Hexagonal TaV2Nb3N6 from first principles

TaV2Nb3N6 was built from TaNbN2 (P-6m2; itself made from NbN by substitution) by replacing 66.7% of the Ta by V in an ordered pattern.

Method
The geometry is from PBE (VASP, 520 eV cutoff) under symmetry constraints. Values from the machine-learned potential PET-OMAD-S follow a separate relaxation.

Computing times, on virtual CPUs of a shared server
Method | k-points | One run
PBE (VASP) | 8×8×6 | not given
MS2 (GPAW) | 8×8×6 | 8.6 min on 8 CPUs
PET-OMAD-S | n/a | under 1 s on 1 CPU
One run is the wall time to compute the 12-atom cell from scratch, at fixed geometry with those k-points, plus any analysis of its bands, orbitals and charges, which differs between methods.

The density of states is a broadened average over interpolated bands, and can be 20% or more from the value at the Fermi level itself.

Structure
The crystal is hexagonal, P-62m (No. 189), with a = 5.018 Å, c = 5.626 Å. Its sites are N 6i (0, 0.3371, 0.260); Nb 1a (0, 0, 0), 2c (1/3, 2/3, 0); Ta 1b (0, 0, 1/2); V 2d (1/3, 2/3, 1/2).

Properties
Property | Method and value
Formation energy (eV/atom) | PBE gives −1.136, PET-OMAD-S gives −1.330
Volume per atom (Å³) | PBE gives 10.22, PET-OMAD-S gives 9.96
Bulk modulus (GPa) | PET-OMAD-S gives 304
Density of states within 0.4 eV of E_F (states/eV per atom) | PBE gives 0.15

It has no band gap in PBE, and the states at the Fermi level are mainly V d and Nb d.

Stability
At 0 K, PET-OMAD-S finds no imaginary vibration in a supercell of 48 atoms.